Relaxed structures: SrO

A uniaxial stress strained SrO along [001]. Positive strain is tensile. The atoms and the rest of the lattice relaxed, so that the only stress is the imposed one.

SrO (Fm-3m), -2% uniaxial strain along [001], relaxed in PBEsol (VASP):
{"group": "I4/mmm", "cell": {"a": 3.646, "c": 5.031}, "sites": [["O", "2b", 0, 0, 0.5], ["Sr", "2a", 0, 0, 0]]}

SrO (Fm-3m), -1% uniaxial strain along [001], relaxed in PBEsol (VASP):
{"group": "I4/mmm", "cell": {"a": 3.638, "c": 5.083}, "sites": [["O", "2b", 0, 0, 0.5], ["Sr", "2a", 0, 0, 0]]}

SrO (Fm-3m), +1% uniaxial strain along [001], relaxed in PBEsol (VASP):
{"group": "I4/mmm", "cell": {"a": 3.623, "c": 5.185}, "sites": [["O", "2b", 0, 0, 0.5], ["Sr", "2a", 0, 0, 0]]}

SrO (Fm-3m), +2% uniaxial strain along [001], relaxed in PBEsol (VASP):
{"group": "I4/mmm", "cell": {"a": 3.616, "c": 5.237}, "sites": [["O", "2b", 0, 0, 0.5], ["Sr", "2a", 0, 0, 0]]}

SrO (Fm-3m), +2% uniaxial strain along [001], other dimensions held, relaxed in PBEsol (VASP):
{"group": "I4/mmm", "cell": {"a": 3.63, "c": 5.237}, "sites": [["O", "2b", 0, 0, 0.5], ["Sr", "2a", 0, 0, 0]]}
